Relaxed structures: Sr2Nb2O7

In Sr2Nb2O7, every Sr atom was replaced by Ca or Pb. Each began in the structure of Sr2Nb2O7, and the atoms and the lattice relaxed within its symmetry.

Sr2Nb2O7 (Cmc21), relaxed in HSE06:
{"group": "Cmc2_1", "cell": {"a": 3.941, "b": 27.031, "c": 5.727}, "sites": [["Nb", "4a", 0, 0.3393, 0.5296], ["Nb", "4a", 0, 0.4424, 0.0015], ["O", "4a", 0, 0.0483, 0.4724], ["O", "4a", 0, 0.1502, 0.9966], ["O", "4a", 0, 0.2874, 0.3155], ["O", "4a", 0, 0.3004, 0.7871], ["O", "4a", 0, 0.3919, 0.2103], ["O", "4a", 0, 0.4068, 0.7014], ["O", "4a", 0, 0.4933, 0.2422], ["Sr", "4a", 0, 0.0513, 0.0018], ["Sr", "4a", 0, 0.2099, 0.5599]]}

Sr2Nb2O7 (Cmc21), relaxed in r2SCAN+rVV10:
{"group": "Cmc2_1", "cell": {"a": 3.959, "b": 26.636, "c": 5.711}, "sites": [["Nb", "4a", 0, 0.3375, 0.5308], ["Nb", "4a", 0, 0.4416, 0.9983], ["O", "4a", 0, 0.0488, 0.4733], ["O", "4a", 0, 0.1512, 0.9953], ["O", "4a", 0, 0.2844, 0.3191], ["O", "4a", 0, 0.2998, 0.7956], ["O", "4a", 0, 0.3882, 0.2006], ["O", "4a", 0, 0.4074, 0.6934], ["O", "4a", 0, 0.492, 0.25], ["Sr", "4a", 0, 0.0517, 0.9962], ["Sr", "4a", 0, 0.2062, 0.5657]]}

Sr2Nb2O7 (Cmc21), relaxed in HISS:
{"group": "Cmc2_1", "cell": {"a": 3.933, "b": 26.982, "c": 5.687}, "sites": [["Nb", "4a", 0, 0.3398, 0.5239], ["Nb", "4a", 0, 0.4434, 0.0027], ["O", "4a", 0, 0.0478, 0.4811], ["O", "4a", 0, 0.1497, 0.9984], ["O", "4a", 0, 0.2889, 0.3057], ["O", "4a", 0, 0.2992, 0.7776], ["O", "4a", 0, 0.394, 0.2206], ["O", "4a", 0, 0.4061, 0.7102], ["O", "4a", 0, 0.4946, 0.2486], ["Sr", "4a", 0, 0.0518, 0.0011], ["Sr", "4a", 0, 0.211, 0.5483]]}

Ca2Nb2O7 (Cmc21), unstable to distortion according to a learned potential, relaxed in HSE06:
{"group": "Cmc2_1", "cell": {"a": 3.866, "b": 26.478, "c": 5.59}, "sites": [["Ca", "4a", 0, 0.0504, 0.4833], ["Ca", "4a", 0, 0.214, 0.9344], ["Nb", "4a", 0, 0.3395, 0.9736], ["Nb", "4a", 0, 0.4419, 0.4949], ["O", "4a", 0, 0.0453, 0.0372], ["O", "4a", 0, 0.1482, 0.5096], ["O", "4a", 0, 0.2843, 0.186], ["O", "4a", 0, 0.301, 0.7038], ["O", "4a", 0, 0.3856, 0.3159], ["O", "4a", 0, 0.4109, 0.8205], ["O", "4a", 0, 0.4866, 0.2226]]}

Ca2Nb2O7 (Cmc21), unstable to distortion according to a learned potential, relaxed in r2SCAN:
{"group": "Cmc2_1", "cell": {"a": 3.879, "b": 26.364, "c": 5.595}, "sites": [["Ca", "4a", 0, 0.0506, 0.4851], ["Ca", "4a", 0, 0.2127, 0.9298], ["Nb", "4a", 0, 0.3388, 0.9726], ["Nb", "4a", 0, 0.4415, 0.496], ["O", "4a", 0, 0.0452, 0.0384], ["O", "4a", 0, 0.1485, 0.5122], ["O", "4a", 0, 0.2829, 0.1838], ["O", "4a", 0, 0.3008, 0.699], ["O", "4a", 0, 0.3839, 0.3208], ["O", "4a", 0, 0.4112, 0.824], ["O", "4a", 0, 0.4858, 0.22]]}

Ca2Nb2O7 (Cmc21), unstable to distortion according to a learned potential, relaxed in r2SCAN+rVV10:
{"group": "Cmc2_1", "cell": {"a": 3.875, "b": 26.169, "c": 5.572}, "sites": [["Ca", "4a", 0, 0.0508, 0.0118], ["Ca", "4a", 0, 0.2113, 0.5728], ["Nb", "4a", 0, 0.3382, 0.528], ["Nb", "4a", 0, 0.4414, 0.0027], ["O", "4a", 0, 0.0452, 0.4621], ["O", "4a", 0, 0.1488, 0.9857], ["O", "4a", 0, 0.2818, 0.3178], ["O", "4a", 0, 0.3009, 0.8048], ["O", "4a", 0, 0.383, 0.1769], ["O", "4a", 0, 0.4112, 0.674], ["O", "4a", 0, 0.4857, 0.2816]]}

Ca2Nb2O7 (Cmc21), unstable to distortion according to a learned potential, relaxed in HISS:
{"group": "Cmc2_1", "cell": {"a": 3.861, "b": 26.406, "c": 5.556}, "sites": [["Ca", "4a", 0, 0.051, 0.4871], ["Ca", "4a", 0, 0.2142, 0.94], ["Nb", "4a", 0, 0.3397, 0.9763], ["Nb", "4a", 0, 0.4426, 0.4952], ["O", "4a", 0, 0.0451, 0.0318], ["O", "4a", 0, 0.1479, 0.5078], ["O", "4a", 0, 0.285, 0.1899], ["O", "4a", 0, 0.3007, 0.7072], ["O", "4a", 0, 0.3868, 0.3114], ["O", "4a", 0, 0.4109, 0.8172], ["O", "4a", 0, 0.487, 0.2179]]}

Pb2Nb2O7 (Cmc21), relaxed in PBEsol (doubtful: two programs disagree under PBEsol):
{"group": "Cmc2_1", "cell": {"a": 3.95, "b": 26.878, "c": 5.832}, "sites": [["Nb", "4a", 0, 0.3385, 0.5238], ["Nb", "4a", 0, 0.4418, 0.0166], ["O", "4a", 0, 0.0518, 0.463], ["O", "4a", 0, 0.1511, 0.0029], ["O", "4a", 0, 0.2863, 0.3026], ["O", "4a", 0, 0.2942, 0.7647], ["O", "4a", 0, 0.3918, 0.2263], ["O", "4a", 0, 0.4029, 0.7145], ["O", "4a", 0, 0.4967, 0.2229], ["Pb", "4a", 0, 0.0544, 0.0386], ["Pb", "4a", 0, 0.2119, 0.5424]]}

Pb2Nb2O7 (Cmc21), relaxed in r2SCAN (doubtful: two programs disagree under PBEsol):
{"group": "Cmc2_1", "cell": {"a": 3.957, "b": 26.929, "c": 5.895}, "sites": [["Nb", "4a", 0, 0.3377, 0.5279], ["Nb", "4a", 0, 0.4405, 0.0164], ["O", "4a", 0, 0.053, 0.4572], ["O", "4a", 0, 0.1519, 0.0052], ["O", "4a", 0, 0.2855, 0.3085], ["O", "4a", 0, 0.2941, 0.7669], ["O", "4a", 0, 0.3907, 0.2226], ["O", "4a", 0, 0.4029, 0.7108], ["O", "4a", 0, 0.4958, 0.2131], ["Pb", "4a", 0, 0.0544, 0.0413], ["Pb", "4a", 0, 0.2108, 0.5485]]}

Pb2Nb2O7 (Cmc21), relaxed in r2SCAN+rVV10:
{"group": "Cmc2_1", "cell": {"a": 3.96, "b": 26.633, "c": 5.837}, "sites": [["Nb", "4a", 0, 0.3366, 0.5263], ["Nb", "4a", 0, 0.4408, 0.0156], ["O", "4a", 0, 0.0528, 0.4604], ["O", "4a", 0, 0.1526, 0.0057], ["O", "4a", 0, 0.2841, 0.306], ["O", "4a", 0, 0.2932, 0.7695], ["O", "4a", 0, 0.3896, 0.221], ["O", "4a", 0, 0.4028, 0.7098], ["O", "4a", 0, 0.4957, 0.2222], ["Pb", "4a", 0, 0.0548, 0.0372], ["Pb", "4a", 0, 0.2086, 0.5446]]}

Pb2Nb2O7 (Cmc21), relaxed in HISS:
{"group": "Cmc2_1", "cell": {"a": 3.931, "b": 26.882, "c": 5.861}, "sites": [["Nb", "4a", 0, 0.3385, 0.974], ["Nb", "4a", 0, 0.4411, 0.4822], ["O", "4a", 0, 0.0527, 0.0415], ["O", "4a", 0, 0.1512, 0.4946], ["O", "4a", 0, 0.2871, 0.1934], ["O", "4a", 0, 0.2944, 0.7397], ["O", "4a", 0, 0.3926, 0.273], ["O", "4a", 0, 0.4026, 0.7844], ["O", "4a", 0, 0.4965, 0.2891], ["Pb", "4a", 0, 0.0546, 0.4552], ["Pb", "4a", 0, 0.2121, 0.9546]]}

Ca2Nb2O7 (Cmc21), held on the lattice of Sr2Nb2O7, relaxed in HSE06:
{"group": "Cmc2_1", "cell": {"a": 3.941, "b": 27.029, "c": 5.727}, "sites": [["Ca", "4a", 0, 0.0507, 0.0323], ["Ca", "4a", 0, 0.2176, 0.5618], ["Nb", "4a", 0, 0.3409, 0.5256], ["Nb", "4a", 0, 0.4426, 0.0084], ["O", "4a", 0, 0.046, 0.4612], ["O", "4a", 0, 0.148, 0.998], ["O", "4a", 0, 0.2875, 0.309], ["O", "4a", 0, 0.3001, 0.7811], ["O", "4a", 0, 0.389, 0.1926], ["O", "4a", 0, 0.4102, 0.6854], ["O", "4a", 0, 0.4885, 0.2629]]}

Ca2Nb2O7 (Cmc21), held on the lattice of Sr2Nb2O7, relaxed in PBEsol:
{"group": "Cmc2_1", "cell": {"a": 3.95, "b": 26.831, "c": 5.687}, "sites": [["Ca", "4a", 0, 0.0515, 0.031], ["Ca", "4a", 0, 0.2184, 0.5577], ["Nb", "4a", 0, 0.3409, 0.5212], ["Nb", "4a", 0, 0.4433, 0.009], ["O", "4a", 0, 0.0452, 0.4644], ["O", "4a", 0, 0.1475, 0.9981], ["O", "4a", 0, 0.2868, 0.3025], ["O", "4a", 0, 0.2987, 0.7792], ["O", "4a", 0, 0.3882, 0.1938], ["O", "4a", 0, 0.4106, 0.6855], ["O", "4a", 0, 0.488, 0.2759]]}

Ca2Nb2O7 (Cmc21), held on the lattice of Sr2Nb2O7, relaxed in r2SCAN:
{"group": "Cmc2_1", "cell": {"a": 3.962, "b": 26.88, "c": 5.735}, "sites": [["Ca", "4a", 0, 0.0507, 0.0294], ["Ca", "4a", 0, 0.2166, 0.5653], ["Nb", "4a", 0, 0.3405, 0.5255], ["Nb", "4a", 0, 0.4424, 0.0074], ["O", "4a", 0, 0.0457, 0.4613], ["O", "4a", 0, 0.1481, 0.9956], ["O", "4a", 0, 0.2861, 0.3104], ["O", "4a", 0, 0.2999, 0.7848], ["O", "4a", 0, 0.3872, 0.1875], ["O", "4a", 0, 0.4107, 0.6822], ["O", "4a", 0, 0.4875, 0.269]]}

Ca2Nb2O7 (Cmc21), held on the lattice of Sr2Nb2O7, relaxed in r2SCAN+rVV10:
{"group": "Cmc2_1", "cell": {"a": 3.959, "b": 26.635, "c": 5.71}, "sites": [["Ca", "4a", 0, 0.0508, 0.4752], ["Ca", "4a", 0, 0.2152, 0.9322], ["Nb", "4a", 0, 0.34, 0.9743], ["Nb", "4a", 0, 0.4423, 0.494], ["O", "4a", 0, 0.0456, 0.0377], ["O", "4a", 0, 0.1482, 0.5067], ["O", "4a", 0, 0.285, 0.1878], ["O", "4a", 0, 0.3001, 0.7112], ["O", "4a", 0, 0.3861, 0.3159], ["O", "4a", 0, 0.411, 0.8197], ["O", "4a", 0, 0.4869, 0.2271]]}

Ca2Nb2O7 (Cmc21), held on the lattice of Sr2Nb2O7, relaxed in HISS:
{"group": "Cmc2_1", "cell": {"a": 3.934, "b": 27.004, "c": 5.684}, "sites": [["Ca", "4a", 0, 0.0512, 0.0289], ["Ca", "4a", 0, 0.2176, 0.5531], ["Nb", "4a", 0, 0.3413, 0.5222], ["Nb", "4a", 0, 0.4434, 0.009], ["O", "4a", 0, 0.0457, 0.467], ["O", "4a", 0, 0.1475, 0.999], ["O", "4a", 0, 0.2884, 0.3042], ["O", "4a", 0, 0.2999, 0.7771], ["O", "4a", 0, 0.3903, 0.1985], ["O", "4a", 0, 0.4101, 0.6905], ["O", "4a", 0, 0.489, 0.2688]]}
